Relaxed structures: MgCr2O4

One point defect at a time was put into MgCr2O4: O vacancy; Mg vacancy; Cr-on-Mg antisite. The perfect cell has 28 atoms. Its lattice was held, and the atoms relaxed.

A neutral O vacancy in MgCr2O4 (I41/amd), 28-atom cell, spin-polarized, relaxed in PBEsol:
27
Lattice="0 4.1909 -4.1909 0 4.1909 4.1909 8.1059 0 0" pbc="T T T"
O 3.106 5.109 -3.251
Cr 5.065 5.204 -3.155
Cr 3.12 3.145 -3.145
O 1.076 3.03 -3.03
O 7.042 5.343 -3.022
Mg 5.99 2.164 -2.164
O 1.074 1.167 -1.167
O 3.002 3.019 -1.159
O 5.121 5.352 -1.162
O 7.042 7.213 -1.152
Cr 1.01 3.147 -1.061
Cr 3.046 1.042 -1.042
Cr 7.092 5.233 -1.042
Cr 5.065 7.346 -1.013
O 5.039 0.922 -0.922
O 7.118 3.251 -0.942
O 0.967 5.126 -0.935
O 3.106 7.442 -0.918
Mg 0.009 0.005 -0.005
Mg 4.057 4.192 -0.001
O 0.945 3.262 0.929
O 7.118 5.133 0.94
Cr 1.01 5.252 1.044
Cr 7.061 3.139 1.051
O 5.095 3.013 1.178
O 3.002 5.35 1.171
Mg 2.031 2.102 2.089

A neutral Mg vacancy in MgCr2O4 (I41/amd), 28-atom cell, spin-polarized, relaxed in PBEsol:
{"group": "P-4m2", "cell": {"a": 5.927, "c": 8.106}, "sites": [["Cr", "4j", 0, 0.2488, 0.6281], ["Cr", "4k", 0.2432, 0.5, 0.8763], ["Mg", "1c", 0.5, 0.5, 0.5], ["Mg", "2g", 0, 0.5, 0.2428], ["O", "4j", 0, 0.2221, 0.3817], ["O", "4j", 0, 0.2904, 0.8649], ["O", "4k", 0.2224, 0.5, 0.6318], ["O", "4k", 0.2805, 0.5, 0.1167]]}

A neutral Cr-on-Mg antisite in MgCr2O4 (I41/amd), 28-atom cell, spin-polarized, relaxed in PBEsol:
28
Lattice="0 4.1909 -4.1909 0 4.1909 4.1909 8.1059 0 0" pbc="T T T"
O 5.011 3.259 -3.259
Cr 3.026 3.144 -3.144
O 1.015 3.019 -3.019
Mg 6.082 2.095 -2.095
O 1.015 1.172 -1.172
O 2.982 3.025 -1.166
O 5.12 5.356 -1.165
Cr 3.026 1.047 -1.047
Cr 0.999 3.142 -1.049
Cr 7.099 5.235 -1.044
O 5.011 0.932 -0.932
O 7.133 3.259 -0.932
O 0.969 5.12 -0.929
Cr 8.067 0 0
Mg 4.047 4.191 0
O 3.112 0.934 0.934
O 0.969 3.262 0.929
O 7.133 5.123 0.932
Cr 5.086 1.048 1.048
Cr 7.099 3.146 1.044
Cr 0.999 5.24 1.049
O 7.107 1.179 1.179
O 5.12 3.026 1.165
O 2.982 5.357 1.166
Mg 2.024 2.095 2.095
O 7.107 3.011 3.011
Cr 5.086 3.143 3.143
O 3.112 3.257 3.257
